Relaxed structures: SiC

Biaxial strain was applied to SiC in the (001) plane. Positive strain is tensile. The atoms and the rest of the lattice relaxed, so that the only stress is the imposed one.

SiC (I212121), relaxed in r2SCAN (VASP):
{"group": "I2_12_12_1", "cell": {"a": 4.378, "b": 4.475, "c": 8.969}, "sites": [["C", "4b", 0.25, 0.4342, 0.5], ["C", "4c", 0, 0.25, 0.4005], ["Si", "4a", 0.1784, 0, 0.25], ["Si", "4c", 0, 0.25, 0.8958]]}

SiC (I212121), relaxed in vdW-DF3-opt2 (Quantum ESPRESSO):
{"group": "I2_12_12_1", "cell": {"a": 4.372, "b": 4.505, "c": 8.982}, "sites": [["C", "4b", 0.25, 0.4301, 0.5], ["C", "4c", 0, 0.25, 0.402], ["Si", "4a", 0.1757, 0, 0.25], ["Si", "4c", 0, 0.25, 0.8965]]}

SiC (I212121), -1% biaxial strain in the (001) plane, relaxed in r2SCAN (VASP):
{"group": "I2_12_12_1", "cell": {"a": 4.334, "b": 4.432, "c": 9.031}, "sites": [["C", "4b", 0.25, 0.4346, 0.5], ["C", "4c", 0, 0.25, 0.4014], ["Si", "4a", 0.1766, 0, 0.25], ["Si", "4c", 0, 0.25, 0.8957]]}

SiC (I212121), -1% biaxial strain in the (001) plane, relaxed in PBEsol (VASP):
{"group": "I2_12_12_1", "cell": {"a": 4.278, "b": 4.446, "c": 9.023}, "sites": [["C", "4b", 0.25, 0.4282, 0.5], ["C", "4c", 0, 0.25, 0.4046], ["Si", "4a", 0.1693, 0, 0.25], ["Si", "4c", 0, 0.25, 0.8969]]}

SiC (I212121), -1% biaxial strain in the (001) plane, relaxed in vdW-DF3-opt2 (Quantum ESPRESSO):
{"group": "I2_12_12_1", "cell": {"a": 4.328, "b": 4.46, "c": 9.055}, "sites": [["C", "4b", 0.25, 0.431, 0.5], ["C", "4c", 0, 0.25, 0.4028], ["Si", "4a", 0.1739, 0, 0.25], ["Si", "4c", 0, 0.25, 0.8962]]}

SiC (I212121), -0.5% biaxial strain in the (001) plane, relaxed in r2SCAN (VASP):
{"group": "I2_12_12_1", "cell": {"a": 4.356, "b": 4.454, "c": 8.998}, "sites": [["C", "4b", 0.25, 0.4344, 0.5], ["C", "4c", 0, 0.25, 0.401], ["Si", "4a", 0.1777, 0, 0.25], ["Si", "4c", 0, 0.25, 0.8957]]}

SiC (I212121), -0.5% biaxial strain in the (001) plane, relaxed in PBEsol (VASP):
{"group": "I2_12_12_1", "cell": {"a": 4.3, "b": 4.468, "c": 8.985}, "sites": [["C", "4b", 0.25, 0.4277, 0.5], ["C", "4c", 0, 0.25, 0.4042], ["Si", "4a", 0.1705, 0, 0.25], ["Si", "4c", 0, 0.25, 0.8972]]}

SiC (I212121), -0.5% biaxial strain in the (001) plane, relaxed in vdW-DF3-opt2 (Quantum ESPRESSO):
{"group": "I2_12_12_1", "cell": {"a": 4.35, "b": 4.483, "c": 9.018}, "sites": [["C", "4b", 0.25, 0.4305, 0.5], ["C", "4c", 0, 0.25, 0.4024], ["Si", "4a", 0.1748, 0, 0.25], ["Si", "4c", 0, 0.25, 0.8964]]}

SiC (I212121), +0.5% biaxial strain in the (001) plane, relaxed in r2SCAN (VASP):
{"group": "I2_12_12_1", "cell": {"a": 4.4, "b": 4.499, "c": 8.934}, "sites": [["C", "4b", 0.25, 0.4339, 0.5], ["C", "4c", 0, 0.25, 0.4001], ["Si", "4a", 0.1793, 0, 0.25], ["Si", "4c", 0, 0.25, 0.8959]]}

SiC (I212121), +0.5% biaxial strain in the (001) plane, relaxed in PBEsol (VASP):
{"group": "I2_12_12_1", "cell": {"a": 4.343, "b": 4.513, "c": 8.908}, "sites": [["C", "4b", 0.25, 0.4266, 0.5], ["C", "4c", 0, 0.25, 0.4034], ["Si", "4a", 0.1726, 0, 0.25], ["Si", "4c", 0, 0.25, 0.8977]]}

SiC (I212121), +0.5% biaxial strain in the (001) plane, relaxed in vdW-DF3-opt2 (Quantum ESPRESSO):
{"group": "I2_12_12_1", "cell": {"a": 4.394, "b": 4.528, "c": 8.948}, "sites": [["C", "4b", 0.25, 0.4298, 0.5], ["C", "4c", 0, 0.25, 0.4017], ["Si", "4a", 0.1764, 0, 0.25], ["Si", "4c", 0, 0.25, 0.8966]]}

SiC (I212121), +1% biaxial strain in the (001) plane, relaxed in r2SCAN (VASP):
{"group": "I2_12_12_1", "cell": {"a": 4.422, "b": 4.521, "c": 8.902}, "sites": [["C", "4b", 0.25, 0.4336, 0.5], ["C", "4c", 0, 0.25, 0.3997], ["Si", "4a", 0.18, 0, 0.25], ["Si", "4c", 0, 0.25, 0.896]]}

SiC (I212121), +1% biaxial strain in the (001) plane, relaxed in PBEsol (VASP):
{"group": "I2_12_12_1", "cell": {"a": 4.365, "b": 4.536, "c": 8.87}, "sites": [["C", "4b", 0.25, 0.4261, 0.5], ["C", "4c", 0, 0.25, 0.4031], ["Si", "4a", 0.1735, 0, 0.25], ["Si", "4c", 0, 0.25, 0.898]]}

SiC (I212121), +1% biaxial strain in the (001) plane, relaxed in vdW-DF3-opt2 (Quantum ESPRESSO):
{"group": "I2_12_12_1", "cell": {"a": 4.416, "b": 4.55, "c": 8.914}, "sites": [["C", "4b", 0.25, 0.4294, 0.5], ["C", "4c", 0, 0.25, 0.4014], ["Si", "4a", 0.1771, 0, 0.25], ["Si", "4c", 0, 0.25, 0.8967]]}

SiC (I212121), +1% biaxial strain in the (001) plane, other dimensions held, relaxed in r2SCAN (VASP):
{"group": "I2_12_12_1", "cell": {"a": 4.422, "b": 4.521, "c": 8.965}, "sites": [["C", "4b", 0.25, 0.4341, 0.5], ["C", "4c", 0, 0.25, 0.3998], ["Si", "4a", 0.18, 0, 0.25], ["Si", "4c", 0, 0.25, 0.8958]]}

SiC (I212121), +1% biaxial strain in the (001) plane, other dimensions held, relaxed in PBEsol (VASP):
{"group": "I2_12_12_1", "cell": {"a": 4.365, "b": 4.536, "c": 8.946}, "sites": [["C", "4b", 0.25, 0.4266, 0.5], ["C", "4c", 0, 0.25, 0.4032], ["Si", "4a", 0.1732, 0, 0.25], ["Si", "4c", 0, 0.25, 0.8975]]}

SiC (I212121), +1% biaxial strain in the (001) plane, other dimensions held, relaxed in vdW-DF3-opt2 (Quantum ESPRESSO):
{"group": "I2_12_12_1", "cell": {"a": 4.416, "b": 4.55, "c": 8.985}, "sites": [["C", "4b", 0.25, 0.4298, 0.5], ["C", "4c", 0, 0.25, 0.4014], ["Si", "4a", 0.1769, 0, 0.25], ["Si", "4c", 0, 0.25, 0.8964]]}
